Relaxed structures: AgGaS2

Superlattices of AgGaS2 and AgGaSe2 were built with (001) interfaces. Each has n planes of S and then n of Se, and n was varied. Indices refer to the conventional cell of the ordered crystal (I-42d). Each stands free: its atoms and lattice relaxed, so the two kinds of layer share one in-plane lattice. The two pure crystals are given unstrained, in the same structure.

AgGaSeS (I212121), 1 + 1 superlattice, relaxed in PBEsol (GPAW):
{"group": "I2_12_12_1", "cell": {"a": 5.693, "b": 5.878, "c": 10.869}, "sites": [["Ag", "4c", 0, 0.25, 0.6065], ["Ga", "4c", 0, 0.25, 0.1235], ["S", "4b", 0.25, 0.0368, 0], ["Se", "4a", 0.2359, 0.5, 0.25]]}

AgGaSeS (P-4), 2 + 2 superlattice, relaxed in PBEsol (GPAW):
{"group": "P-4", "cell": {"a": 5.791, "c": 10.866}, "sites": [["Ag", "1b", 0, 0, 0.5], ["Ag", "1c", 0.5, 0.5, 0], ["Ag", "2g", 0, 0.5, 0.2248], ["Ga", "1a", 0, 0, 0], ["Ga", "1d", 0.5, 0.5, 0.5], ["Ga", "2g", 0, 0.5, 0.7589], ["S", "4h", 0.2162, 0.2536, 0.8825], ["Se", "4h", 0.2544, 0.732, 0.6326]]}
